Relaxed structures: Sn3Sb2Se6

In Sn3Sb2Se6, every Sb atom was replaced by Sc, As, In or Bi. Each began in the structure of Sn3Sb2Se6, and the atoms and the lattice relaxed within its symmetry.

Sn3Sc2Se6 (P-31m), relaxed in PBEsol (VASP):
{"group": "P-31m", "cell": {"a": 6.908, "c": 7.126}, "sites": [["Sc", "2c", "1/3", "2/3", 0], ["Se", "6k", 0, 0.3567, 0.7783], ["Sn", "1a", 0, 0, 0], ["Sn", "2d", "1/3", "2/3", 0.5]]}

Sn3As2Se6 (P-31m), unstable to distortion according to a learned potential, relaxed in PBEsol (VASP):
{"group": "P-31m", "cell": {"a": 6.816, "c": 7.163}, "sites": [["As", "2c", "1/3", "2/3", 0], ["Se", "6k", 0, 0.3571, 0.7729], ["Sn", "1a", 0, 0, 0], ["Sn", "2d", "1/3", "2/3", 0.5]]}

Sn3In2Se6 (P-31m), relaxed in PBEsol (VASP):
{"group": "P-31m", "cell": {"a": 6.91, "c": 7.108}, "sites": [["In", "2c", "1/3", "2/3", 0], ["Se", "6k", 0, 0.3437, 0.7655], ["Sn", "1a", 0, 0, 0], ["Sn", "2d", "1/3", "2/3", 0.5]]}

Sn3Bi2Se6 (P-31m), relaxed in PBEsol (VASP):
{"group": "P-31m", "cell": {"a": 7.055, "c": 7.306}, "sites": [["Bi", "2c", "1/3", "2/3", 0], ["Se", "6k", 0, 0.3364, 0.7543], ["Sn", "1a", 0, 0, 0], ["Sn", "2d", "1/3", "2/3", 0.5]]}

Sn3As2Se6 (P-31m), held on the lattice of Sn3Sb2Se6, relaxed in r2SCAN (VASP):
{"group": "P-31m", "cell": {"a": 7.065, "c": 7.353}, "sites": [["As", "2c", "1/3", "2/3", 0], ["Se", "6k", 0, 0.3641, 0.7779], ["Sn", "1a", 0, 0, 0], ["Sn", "2d", "1/3", "2/3", 0.5]]}

Sn3As2Se6 (P-31m), held on the lattice of Sn3Sb2Se6, relaxed in PBEsol (VASP):
{"group": "P-31m", "cell": {"a": 6.975, "c": 7.292}, "sites": [["As", "2c", "1/3", "2/3", 0], ["Se", "6k", 0, 0.363, 0.7775], ["Sn", "1a", 0, 0, 0], ["Sn", "2d", "1/3", "2/3", 0.5]]}
